Relaxed structures: Cu2ZnGeS4

One point defect at a time was put into Cu2ZnGeS4: Cu vacancy; Ge vacancy; Cu interstitial. The perfect cell has 32 atoms. Its lattice was held, and the atoms relaxed.

A neutral Cu vacancy in Cu2ZnGeS4 (I-42m), 32-atom cell, relaxed in r2SCAN:
{"group": "I-4", "cell": {"a": 7.468, "c": 21.251}, "sites": [["Cu", "2a", 0, 0, 0], ["Cu", "2c", 0, 0.5, 0.25], ["Cu", "2d", 0, 0.5, 0.75], ["Cu", "4e", 0, 0, 0.2506], ["Cu", "4f", 0, 0.5, 0.5025], ["Ge", "8g", 0.2462, 0.7471, 0.6239], ["S", "8g", 0.0052, 0.2491, 0.8115], ["S", "8g", 0.0065, 0.7488, 0.0616], ["S", "8g", 0.0095, 0.2508, 0.3119], ["S", "8g", 0.0124, 0.7576, 0.5601], ["Zn", "8g", 0.2417, 0.2484, 0.6231]]}

A neutral Cu vacancy in Cu2ZnGeS4 (I-42m), 32-atom cell, relaxed in PBEsol:
{"group": "I-4", "cell": {"a": 7.433, "c": 21.054}, "sites": [["Cu", "2a", 0, 0, 0], ["Cu", "2c", 0, 0.5, 0.25], ["Cu", "2d", 0, 0.5, 0.75], ["Cu", "4e", 0, 0, 0.2505], ["Cu", "4f", 0, 0.5, 0.5032], ["Ge", "8g", 0.2463, 0.7472, 0.6237], ["S", "8g", 0.0032, 0.2494, 0.8108], ["S", "8g", 0.0045, 0.7483, 0.0605], ["S", "8g", 0.0076, 0.2507, 0.3111], ["S", "8g", 0.0112, 0.76, 0.5585], ["Zn", "8g", 0.2413, 0.2484, 0.6228]]}

A neutral Ge vacancy in Cu2ZnGeS4 (I-42m), 32-atom cell, relaxed in r2SCAN:
{"group": "I-4m2", "cell": {"a": 7.468, "c": 21.251}, "sites": [["Cu", "16j", 0.2383, 0.2528, 0.1212], ["Ge", "2b", 0, 0, 0.5], ["Ge", "2c", 0, 0.5, 0.25], ["Ge", "2d", 0, 0.5, 0.75], ["S", "8i", 0, 0.2359, 0.0599], ["S", "8i", 0, 0.2435, 0.5633], ["S", "8i", 0, 0.2562, 0.3134], ["S", "8i", 0, 0.2595, 0.8151], ["Zn", "4e", 0, 0, 0.2478], ["Zn", "4f", 0, 0.5, 0.0082]]}

A neutral Ge vacancy in Cu2ZnGeS4 (I-42m), 32-atom cell, relaxed in PBEsol:
{"group": "I-4m2", "cell": {"a": 7.433, "c": 21.054}, "sites": [["Cu", "16j", 0.2386, 0.2519, 0.1213], ["Ge", "2b", 0, 0, 0.5], ["Ge", "2c", 0, 0.5, 0.25], ["Ge", "2d", 0, 0.5, 0.75], ["S", "8i", 0, 0.2321, 0.0592], ["S", "8i", 0, 0.2463, 0.564], ["S", "8i", 0, 0.2551, 0.3151], ["S", "8i", 0, 0.2565, 0.8161], ["Zn", "4e", 0, 0, 0.2487], ["Zn", "4f", 0, 0.5, 0.0087]]}

A neutral Cu interstitial in Cu2ZnGeS4 (I-42m), 32-atom cell, relaxed in r2SCAN:
{"group": "F222", "cell": {"a": 10.562, "b": 10.562, "c": 21.251}, "sites": [["Cu", "4b", 0, 0, 0.5], ["Cu", "8g", 0, 0, 0.1262], ["Cu", "8g", 0, 0, 0.3758], ["Cu", "8h", 0.25, 0.25, 0.1318], ["Cu", "8h", 0.25, 0.25, 0.6261], ["Ge", "8e", 0.2386, 0, 0], ["Ge", "8j", 0.0009, 0.25, 0.75], ["S", "16k", 0.1208, 0.1261, 0.1879], ["S", "16k", 0.1216, 0.1279, 0.6862], ["S", "16k", 0.124, 0.1253, 0.9336], ["S", "16k", 0.132, 0.127, 0.4355], ["Zn", "8f", 0, 0.2436, 0], ["Zn", "8i", 0.25, 0.0021, 0.75]]}

A neutral Cu interstitial in Cu2ZnGeS4 (I-42m), 32-atom cell, relaxed in PBEsol:
{"group": "F222", "cell": {"a": 10.512, "b": 10.512, "c": 21.054}, "sites": [["Cu", "4b", 0, 0, 0.5], ["Cu", "8g", 0, 0, 0.126], ["Cu", "8g", 0, 0, 0.3762], ["Cu", "8h", 0.25, 0.25, 0.1319], ["Cu", "8h", 0.25, 0.25, 0.6262], ["Ge", "8e", 0.2385, 0, 0], ["Ge", "8j", 0.001, 0.25, 0.75], ["S", "16k", 0.1216, 0.125, 0.187], ["S", "16k", 0.1223, 0.1269, 0.6852], ["S", "16k", 0.1233, 0.1264, 0.9328], ["S", "16k", 0.1316, 0.1276, 0.4346], ["Zn", "8f", 0, 0.2446, 0], ["Zn", "8i", 0.25, 0.0023, 0.75]]}
